Relaxed structures: RuCo4Al5

Biaxial strain was applied to RuCo4Al5 in the (001) plane. Positive strain is tensile. The atoms and the rest of the lattice relaxed, so that the only stress is the imposed one.

RuCo4Al5 (Cmmm), -0.8% biaxial strain in the (001) plane, relaxed in r2SCAN (VASP):
{"group": "Cmmm", "cell": {"a": 3.998, "b": 19.984, "c": 2.899}, "sites": [["Al", "2b", 0, 0.5, 0], ["Al", "4i", 0, 0.1024, 0], ["Al", "4i", 0, 0.2996, 0], ["Co", "4j", 0, 0.2014, 0.5], ["Co", "4j", 0, 0.3963, 0.5], ["Ru", "2d", 0, 0, 0.5]]}

RuCo4Al5 (Cmmm), -0.8% biaxial strain in the (001) plane, relaxed in PBEsol (VASP):
{"group": "Cmmm", "cell": {"a": 3.997, "b": 19.962, "c": 2.903}, "sites": [["Al", "2b", 0, 0.5, 0], ["Al", "4i", 0, 0.1026, 0], ["Al", "4i", 0, 0.2996, 0], ["Co", "4j", 0, 0.2014, 0.5], ["Co", "4j", 0, 0.3966, 0.5], ["Ru", "2d", 0, 0, 0.5]]}

RuCo4Al5 (Cmmm), -1.6% biaxial strain in the (001) plane, relaxed in r2SCAN (VASP):
{"group": "Cmmm", "cell": {"a": 3.966, "b": 19.823, "c": 2.917}, "sites": [["Al", "2b", 0, 0.5, 0], ["Al", "4i", 0, 0.1025, 0], ["Al", "4i", 0, 0.2995, 0], ["Co", "4j", 0, 0.2014, 0.5], ["Co", "4j", 0, 0.3962, 0.5], ["Ru", "2d", 0, 0, 0.5]]}

RuCo4Al5 (Cmmm), -1.6% biaxial strain in the (001) plane, relaxed in PBEsol (VASP):
{"group": "Cmmm", "cell": {"a": 3.965, "b": 19.801, "c": 2.923}, "sites": [["Al", "2b", 0, 0.5, 0], ["Al", "4i", 0, 0.1027, 0], ["Al", "4i", 0, 0.2995, 0], ["Co", "4j", 0, 0.2014, 0.5], ["Co", "4j", 0, 0.3965, 0.5], ["Ru", "2d", 0, 0, 0.5]]}

RuCo4Al5 (Cmmm), -2.4% biaxial strain in the (001) plane, relaxed in r2SCAN (VASP):
{"group": "Cmmm", "cell": {"a": 3.934, "b": 19.662, "c": 2.936}, "sites": [["Al", "2b", 0, 0.5, 0], ["Al", "4i", 0, 0.1027, 0], ["Al", "4i", 0, 0.2994, 0], ["Co", "4j", 0, 0.2014, 0.5], ["Co", "4j", 0, 0.3961, 0.5], ["Ru", "2d", 0, 0, 0.5]]}

RuCo4Al5 (Cmmm), -2.4% biaxial strain in the (001) plane, relaxed in PBEsol (VASP):
{"group": "Cmmm", "cell": {"a": 3.932, "b": 19.64, "c": 2.946}, "sites": [["Al", "2b", 0, 0.5, 0], ["Al", "4i", 0, 0.1029, 0], ["Al", "4i", 0, 0.2994, 0], ["Co", "4j", 0, 0.2014, 0.5], ["Co", "4j", 0, 0.3963, 0.5], ["Ru", "2d", 0, 0, 0.5]]}

RuCo4Al5 (Cmmm), -2.4% biaxial strain in the (001) plane, other dimensions held, relaxed in r2SCAN (VASP):
{"group": "Cmmm", "cell": {"a": 3.934, "b": 19.662, "c": 2.883}, "sites": [["Al", "2b", 0, 0.5, 0], ["Al", "4i", 0, 0.1027, 0], ["Al", "4i", 0, 0.2995, 0], ["Co", "4j", 0, 0.2015, 0.5], ["Co", "4j", 0, 0.3963, 0.5], ["Ru", "2d", 0, 0, 0.5]]}

RuCo4Al5 (Cmmm), -2.4% biaxial strain in the (001) plane, other dimensions held, relaxed in PBEsol (VASP):
{"group": "Cmmm", "cell": {"a": 3.932, "b": 19.64, "c": 2.885}, "sites": [["Al", "2b", 0, 0.5, 0], ["Al", "4i", 0, 0.1029, 0], ["Al", "4i", 0, 0.2995, 0], ["Co", "4j", 0, 0.2014, 0.5], ["Co", "4j", 0, 0.3965, 0.5], ["Ru", "2d", 0, 0, 0.5]]}
